Relaxed structures: NiZnGa

In NiZnGa, every Ga atom was replaced by Al, Si or Ge. Each began in the structure of NiZnGa, and the atoms and the lattice relaxed within its symmetry.

NiZnGa (Pmmm), relaxed in HSE06 (our DFT code):
{"group": "Pmmm", "cell": {"a": 2.625, "b": 4.038, "c": 4.251}, "sites": [["Ga", "1f", 0.5, 0.5, 0], ["Ni", "1a", 0, 0, 0], ["Zn", "1d", 0.5, 0, 0.5]]}

NiZnGa (Pmmm), relaxed in LDA (CP2K):
{"group": "Pmmm", "cell": {"a": 2.568, "b": 4.014, "c": 4.138}, "sites": [["Ga", "1f", 0.5, 0.5, 0], ["Ni", "1a", 0, 0, 0], ["Zn", "1d", 0.5, 0, 0.5]]}

NiZnAl (Pmmm), relaxed in PBEsol (our DFT code):
{"group": "Pmmm", "cell": {"a": 2.604, "b": 4.063, "c": 4.15}, "sites": [["Al", "1f", 0.5, 0.5, 0], ["Ni", "1a", 0, 0, 0], ["Zn", "1d", 0.5, 0, 0.5]]}

NiZnAl (Pmmm), relaxed in HSE06 (our DFT code):
{"group": "Pmmm", "cell": {"a": 2.63, "b": 4.038, "c": 4.22}, "sites": [["Al", "1f", 0.5, 0.5, 0], ["Ni", "1a", 0, 0, 0], ["Zn", "1d", 0.5, 0, 0.5]]}

NiZnAl (Pmmm), relaxed in LDA (CP2K):
{"group": "Pmmm", "cell": {"a": 2.577, "b": 4.016, "c": 4.098}, "sites": [["Al", "1f", 0.5, 0.5, 0], ["Ni", "1a", 0, 0, 0], ["Zn", "1d", 0.5, 0, 0.5]]}

NiZnSi (Pmmm), unstable to distortion according to a learned potential, relaxed in PBEsol (our DFT code):
{"group": "Pmmm", "cell": {"a": 2.584, "b": 3.811, "c": 4.177}, "sites": [["Ni", "1a", 0, 0, 0], ["Si", "1f", 0.5, 0.5, 0], ["Zn", "1d", 0.5, 0, 0.5]]}

NiZnSi (Pmmm), unstable to distortion according to a learned potential, relaxed in HSE06 (our DFT code):
{"group": "Pmmm", "cell": {"a": 2.574, "b": 3.816, "c": 4.273}, "sites": [["Ni", "1a", 0, 0, 0], ["Si", "1f", 0.5, 0.5, 0], ["Zn", "1d", 0.5, 0, 0.5]]}

NiZnSi (Pmmm), unstable to distortion according to a learned potential, relaxed in LDA (CP2K):
{"group": "Pmmm", "cell": {"a": 2.564, "b": 3.783, "c": 4.126}, "sites": [["Ni", "1a", 0, 0, 0], ["Si", "1f", 0.5, 0.5, 0], ["Zn", "1d", 0.5, 0, 0.5]]}

NiZnGe (Pmmm), unstable to distortion according to a learned potential, relaxed in PBEsol (our DFT code):
{"group": "Pmmm", "cell": {"a": 2.693, "b": 3.94, "c": 4.146}, "sites": [["Ge", "1f", 0.5, 0.5, 0], ["Ni", "1a", 0, 0, 0], ["Zn", "1d", 0.5, 0, 0.5]]}

NiZnGe (Pmmm), unstable to distortion according to a learned potential, relaxed in HSE06 (our DFT code):
{"group": "Pmmm", "cell": {"a": 2.689, "b": 3.928, "c": 4.26}, "sites": [["Ge", "1f", 0.5, 0.5, 0], ["Ni", "1a", 0, 0, 0], ["Zn", "1d", 0.5, 0, 0.5]]}

NiZnGe (Pmmm), unstable to distortion according to a learned potential, relaxed in LDA (CP2K):
{"group": "Pmmm", "cell": {"a": 2.667, "b": 3.909, "c": 4.084}, "sites": [["Ge", "1f", 0.5, 0.5, 0], ["Ni", "1a", 0, 0, 0], ["Zn", "1d", 0.5, 0, 0.5]]}

NiZnSi (Pmmm), held on the lattice of NiZnGa, spin-polarized, relaxed in r2SCAN (our DFT code):
{"group": "Pmmm", "cell": {"a": 2.591, "b": 4.064, "c": 4.207}, "sites": [["Ni", "1a", 0, 0, 0], ["Si", "1f", 0.5, 0.5, 0], ["Zn", "1d", 0.5, 0, 0.5]]}

NiZnSi (Pmmm), held on the lattice of NiZnGa, spin-polarized, relaxed in PBEsol (our DFT code):
{"group": "Pmmm", "cell": {"a": 2.588, "b": 4.053, "c": 4.183}, "sites": [["Ni", "1a", 0, 0, 0], ["Si", "1f", 0.5, 0.5, 0], ["Zn", "1d", 0.5, 0, 0.5]]}

NiZnSi (Pmmm), held on the lattice of NiZnGa, spin-polarized, relaxed in LDA (CP2K):
{"group": "Pmmm", "cell": {"a": 2.568, "b": 4.014, "c": 4.138}, "sites": [["Ni", "1a", 0, 0, 0], ["Si", "1f", 0.5, 0.5, 0], ["Zn", "1d", 0.5, 0, 0.5]]}
